Relaxed structures: ZnGeAs2

In ZnGeAs2, every Ge atom was replaced by Si or Sn. Each began in the structure of ZnGeAs2, and the atoms and the lattice relaxed within its symmetry.

ZnGeAs2 (I-42d), relaxed in PBE+D3 (GPAW):
{"group": "I-42d", "cell": {"a": 5.686, "c": 11.258}, "sites": [["As", "8d", 0.2494, 0.75, 0.125], ["Ge", "4b", 0, 0, 0.5], ["Zn", "4a", 0, 0, 0]]}

ZnSiAs2 (I-42d), relaxed in PBE+D3 (GPAW):
{"group": "I-42d", "cell": {"a": 5.618, "c": 10.965}, "sites": [["As", "8d", 0.2383, 0.75, 0.625], ["Si", "4b", 0, 0, 0.5], ["Zn", "4a", 0, 0, 0]]}

ZnSnAs2 (I-42d), relaxed in PBE+D3 (GPAW):
{"group": "I-42d", "cell": {"a": 5.864, "c": 11.801}, "sites": [["As", "8d", 0.2261, 0.75, 0.125], ["Sn", "4b", 0, 0, 0.5], ["Zn", "4a", 0, 0, 0]]}

ZnSiAs2 (I-42d), held on the lattice of ZnGeAs2, relaxed in PBE+D3 (GPAW):
{"group": "I-42d", "cell": {"a": 5.686, "c": 11.258}, "sites": [["As", "8d", 0.2375, 0.75, 0.625], ["Si", "4b", 0, 0, 0.5], ["Zn", "4a", 0, 0, 0]]}
